Relaxed structures: PdTe

In PdTe, one Te atom in 14 was replaced by As or Se. All runs used one cell of 28 atoms, in which the atoms and the lattice relaxed.

PdTe (R-3m), relaxed in rVV10:
{"group": "R-3m", "cell": {"a": 4.084, "c": 20.046}, "sites": [["Pd", "6c", 0, 0, 0.1312], ["Te", "6c", 0, 0, 0.4025]]}

As substituting for Te in PdTe (R-3m), 1 in 14, relaxed in r2SCAN+rVV10:
{"group": "R3", "cell": {"a": 10.563, "c": 19.424}, "sites": [["As", "3a", 0, 0, 0.8786], ["Pd", "3a", 0, 0, 0.1534], ["Pd", "3a", 0, 0, 0.4163], ["Pd", "9b", 0.0409, 0.2245, 0.823], ["Pd", "9b", 0.0414, 0.2374, 0.0835], ["Pd", "9b", 0.1331, 0.711, 0.4181], ["Pd", "9b", 0.1508, 0.7227, 0.1553], ["Te", "3a", 0, 0, 0.6972], ["Te", "9b", 0.0483, 0.2385, 0.3537], ["Te", "9b", 0.0574, 0.2441, 0.5518], ["Te", "9b", 0.143, 0.7191, 0.8812], ["Te", "9b", 0.1436, 0.707, 0.6849]]}

As substituting for Te in PdTe (R-3m), 1 in 14, relaxed in rVV10:
{"group": "R3", "cell": {"a": 10.765, "c": 19.905}, "sites": [["As", "3a", 0, 0, 0.8359], ["Pd", "3a", 0, 0, 0.2982], ["Pd", "3a", 0, 0, 0.5604], ["Pd", "9b", 0.0447, 0.8016, 0.9634], ["Pd", "9b", 0.0545, 0.8161, 0.2254], ["Pd", "9b", 0.138, 0.4288, 0.2977], ["Pd", "9b", 0.1494, 0.4409, 0.5575], ["Te", "3a", 0, 0, 0.0194], ["Te", "9b", 0.0416, 0.8104, 0.696], ["Te", "9b", 0.0518, 0.8096, 0.4988], ["Te", "9b", 0.1433, 0.4282, 0.0275], ["Te", "9b", 0.1458, 0.4233, 0.829]]}

Se substituting for Te in PdTe (R-3m), 1 in 14, relaxed in r2SCAN+rVV10:
{"group": "R3", "cell": {"a": 10.557, "c": 19.501}, "sites": [["Pd", "3a", 0, 0, 0.2978], ["Pd", "3a", 0, 0, 0.559], ["Pd", "9b", 0.0469, 0.8072, 0.9646], ["Pd", "9b", 0.0497, 0.8107, 0.2269], ["Pd", "9b", 0.1361, 0.4289, 0.2955], ["Pd", "9b", 0.1503, 0.4388, 0.5582], ["Se", "3a", 0, 0, 0.8337], ["Te", "3a", 0, 0, 0.026], ["Te", "9b", 0.0403, 0.8071, 0.6927], ["Te", "9b", 0.0508, 0.8099, 0.4979], ["Te", "9b", 0.1427, 0.4281, 0.0271], ["Te", "9b", 0.143, 0.4265, 0.8315]]}

Se substituting for Te in PdTe (R-3m), 1 in 14, relaxed in rVV10:
{"group": "R3", "cell": {"a": 10.761, "c": 19.947}, "sites": [["Pd", "3a", 0, 0, 0.4413], ["Pd", "3a", 0, 0, 0.7019], ["Pd", "9b", 0.0411, 0.2378, 0.3706], ["Pd", "9b", 0.0444, 0.2279, 0.1088], ["Pd", "9b", 0.1401, 0.7132, 0.7016], ["Pd", "9b", 0.1441, 0.7163, 0.4403], ["Se", "3a", 0, 0, 0.1669], ["Te", "3a", 0, 0, 0.9738], ["Te", "9b", 0.048, 0.2386, 0.6393], ["Te", "9b", 0.0499, 0.2402, 0.8359], ["Te", "9b", 0.1412, 0.7076, 0.9732], ["Te", "9b", 0.1431, 0.7175, 0.1691]]}
